Relaxed structures: Hf2Mn

In Hf2Mn, one Mn atom in 8 was replaced by Mg, Co or Cu. All runs used one cell of 24 atoms, in which the atoms and the lattice relaxed.

Hf2Mn (Fd-3m), relaxed in PBEsol:
{"group": "Fd-3m", "origin": 2, "cell": {"a": 11.856}, "sites": [["Hf", "16d", 0, 0, 0.5], ["Hf", "48f", 0.0637, 0.375, 0.375], ["Mn", "32e", 0.0402, 0.0402, 0.7098]]}

Mg substituting for Mn in Hf2Mn (Fd-3m), 1 in 8, relaxed in PBEsol:
{"group": "R3m", "cell": {"a": 8.519, "c": 20.5}, "sites": [["Hf", "3a", 0, 0, 0.8777], ["Hf", "9b", 0.0177, 0.5088, 0.3743], ["Hf", "9b", 0.0807, 0.5404, 0.2294], ["Hf", "9b", 0.0813, 0.5407, 0.9798], ["Hf", "9b", 0.2014, 0.4028, 0.8571], ["Hf", "9b", 0.2104, 0.4208, 0.1036], ["Mg", "3a", 0, 0, 0.0794], ["Mn", "3a", 0, 0, 0.66], ["Mn", "9b", 0.0941, 0.547, 0.6374], ["Mn", "9b", 0.2172, 0.4344, 0.4461]]}

Co substituting for Mn in Hf2Mn (Fd-3m), 1 in 8, relaxed in PBEsol:
{"group": "R3m", "cell": {"a": 8.394, "c": 20.5}, "sites": [["Co", "3a", 0, 0, 0.9135], ["Hf", "3a", 0, 0, 0.1266], ["Hf", "9b", 0.0035, 0.5018, 0.6247], ["Hf", "9b", 0.0797, 0.5399, 0.4782], ["Hf", "9b", 0.0838, 0.5419, 0.2294], ["Hf", "9b", 0.2068, 0.4137, 0.3532], ["Hf", "9b", 0.2074, 0.4147, 0.1033], ["Mn", "3a", 0, 0, 0.3364], ["Mn", "9b", 0.1029, 0.5515, 0.8892], ["Mn", "9b", 0.2187, 0.4373, 0.6965]]}
